Relaxed structures: K3CrO4

In K3CrO4, every K atom was replaced by Na or Rb. Each began in the structure of K3CrO4, and the atoms and the lattice relaxed within its symmetry.

K3CrO4 (I-42m), spin-polarized, unstable to distortion according to a learned potential, relaxed in PBEsol (VASP):
{"group": "I-42m", "cell": {"a": 6.469, "c": 6.942}, "sites": [["Cr", "2b", 0, 0, 0.5], ["K", "2a", 0, 0, 0], ["K", "4d", 0, 0.5, 0.25], ["O", "8i", 0.154, 0.154, 0.3612]]}

K3CrO4 (I-42m), spin-polarized, unstable to distortion according to a learned potential, relaxed in r2SCAN (VASP):
{"group": "I-42m", "cell": {"a": 6.482, "c": 6.97}, "sites": [["Cr", "2b", 0, 0, 0.5], ["K", "2a", 0, 0, 0], ["K", "4d", 0, 0.5, 0.25], ["O", "8i", 0.1567, 0.1567, 0.3648]]}

Rb3CrO4 (I-42m), spin-polarized, unstable to distortion according to a learned potential, relaxed in r2SCAN (VASP):
{"group": "I-42m", "cell": {"a": 6.757, "c": 7.274}, "sites": [["Cr", "2b", 0, 0, 0.5], ["O", "8i", 0.1504, 0.1504, 0.3705], ["Rb", "2a", 0, 0, 0], ["Rb", "4d", 0, 0.5, 0.25]]}

Rb3CrO4 (I-42m), held on the lattice of K3CrO4, spin-polarized, relaxed in PBEsol (VASP):
{"group": "I-42m", "cell": {"a": 6.468, "c": 6.945}, "sites": [["Cr", "2b", 0, 0, 0.5], ["O", "8i", 0.1571, 0.1571, 0.37], ["Rb", "2a", 0, 0, 0], ["Rb", "4d", 0, 0.5, 0.25]]}
